Computed properties of Li2ThGeSe4 (P2/m)

This crystal was built from Li2ThSnSe4 (P2/m) by replacing Sn by Ge.

Structure relaxed by r2SCAN in our DFT code. Also run on that structure: the hybrid HSE06 (VASP). Relaxed separately: PBEsol (our DFT code) and the machine-learned potential PET-MAD-S 1.6.

Computing times, on virtual CPUs of a shared AMD EPYC server
Method | k-points | One run
r2SCAN (our DFT code) | 4×6×4 | 49 s on 1 CPU
PBEsol (our DFT code) | 4×6×4 | 32 s on 1 CPU
r2SCAN+SOC (our DFT code) | 4×6×4 | 42 s on 2 CPUs
TASK (VASP) | 4×6×4 | not given
HSE06 (VASP) | 2×3×2 | not given
TPSSh (VASP) | 2×3×2 | not given
PET-MAD-S 1.6 | n/a | under 1 s on 1 CPU
One run is the wall time to compute the 8-atom cell from scratch, at fixed geometry with those k-points, plus any analysis of its bands, orbitals and charges, which differs between methods.

Spin-orbit coupling is left out of the properties listed below, though the crystal holds Th.

The crystal is monoclinic (P2/m). Its primitive cell in extended XYZ format, in Å:
8
Lattice="6.8218 0 0.1088 0 4.1558 0 -2.4767 0 6.6514" pbc="T T T"
Li 0 0 0
Li -1.238 2.078 3.326
Se -0.174 0 4.982
Se 4.519 0 1.778
Se 1.081 2.078 1.725
Se 3.264 2.078 5.035
Ge 2.173 0 3.38
Th 3.411 2.078 0.054

Li has 6 Se at 2.82 to 2.91 Å; Th has 6 Se at 2.87 to 2.92 Å; Ge has 6 Se at 2.84 to 2.87 Å.

Property | Method and value
Band gap (eV) | r2SCAN gives 1.33, HSE06 gives 1.56, PBEsol gives 0.86
Formation energy (eV/atom) | r2SCAN gives −1.308, PBEsol gives −1.156, PET-MAD-S 1.6 gives −1.347
Volume per atom (Å³) | r2SCAN gives 23.71, PBEsol gives 22.69, PET-MAD-S 1.6 gives 23.44
Bulk modulus (GPa) | PBEsol gives 43, PET-MAD-S 1.6 gives 41
Harmonic-mean electron mass (m_e) | r2SCAN gives 0.754, PBEsol gives 0.650
Harmonic-mean hole mass (m_e) | r2SCAN gives 0.34, PBEsol gives 0.31
Mean electronic permittivity | r2SCAN gives 8.00
Shear modulus (GPa) | PBEsol gives 24, PET-MAD-S 1.6 gives 26

In r2SCAN the gap is indirect; the valence edge is mainly Se p and Ge s; the conduction edge is mainly Th d.

At 0 K, r2SCAN finds it unstable, with imaginary vibration at the zone centre (down to 78i cm⁻¹).